Relaxed structures: HfSnS2Se2

Biaxial strain was applied to HfSnS2Se2 in the (100) plane. Positive strain is tensile. The atoms and the rest of the lattice relaxed, so that the only stress is the imposed one.

HfSnS2Se2 (P2/m), -0.5% biaxial strain in the (100) plane, relaxed in PBE+D3(BJ):
{"group": "P2/m", "cell": {"a": 5.955, "b": 3.676, "c": 6.523, "beta": 93.2}, "sites": [["Hf", "1a", 0, 0, 0], ["S", "2n", 0.2418, 0.5, 0.1673], ["Se", "2m", 0.2721, 0, 0.6792], ["Sn", "1f", 0, 0.5, 0.5]]}

HfSnS2Se2 (P2/m), +0.5% biaxial strain in the (100) plane, relaxed in PBE+D3(BJ):
{"group": "P2/m", "cell": {"a": 5.902, "b": 3.713, "c": 6.588, "beta": 93.28}, "sites": [["Hf", "1a", 0, 0, 0], ["S", "2n", 0.241, 0.5, 0.167], ["Se", "2m", 0.2718, 0, 0.6794], ["Sn", "1f", 0, 0.5, 0.5]]}

HfSnS2Se2 (P2/m), +1% biaxial strain in the (100) plane, relaxed in PBE+D3(BJ):
{"group": "P2/m", "cell": {"a": 5.876, "b": 3.731, "c": 6.621, "beta": 93.31}, "sites": [["Hf", "1a", 0, 0, 0], ["S", "2n", 0.2405, 0.5, 0.1669], ["Se", "2m", 0.2718, 0, 0.6795], ["Sn", "1f", 0, 0.5, 0.5]]}

HfSnS2Se2 (P2/m), +1% biaxial strain in the (100) plane, other dimensions held, relaxed in PBE+D3(BJ):
{"group": "P2/m", "cell": {"a": 5.929, "b": 3.731, "c": 6.621, "beta": 93.27}, "sites": [["Hf", "1a", 0, 0, 0], ["S", "2n", 0.2386, 0.5, 0.1669], ["Se", "2m", 0.2698, 0, 0.6792], ["Sn", "1f", 0, 0.5, 0.5]]}
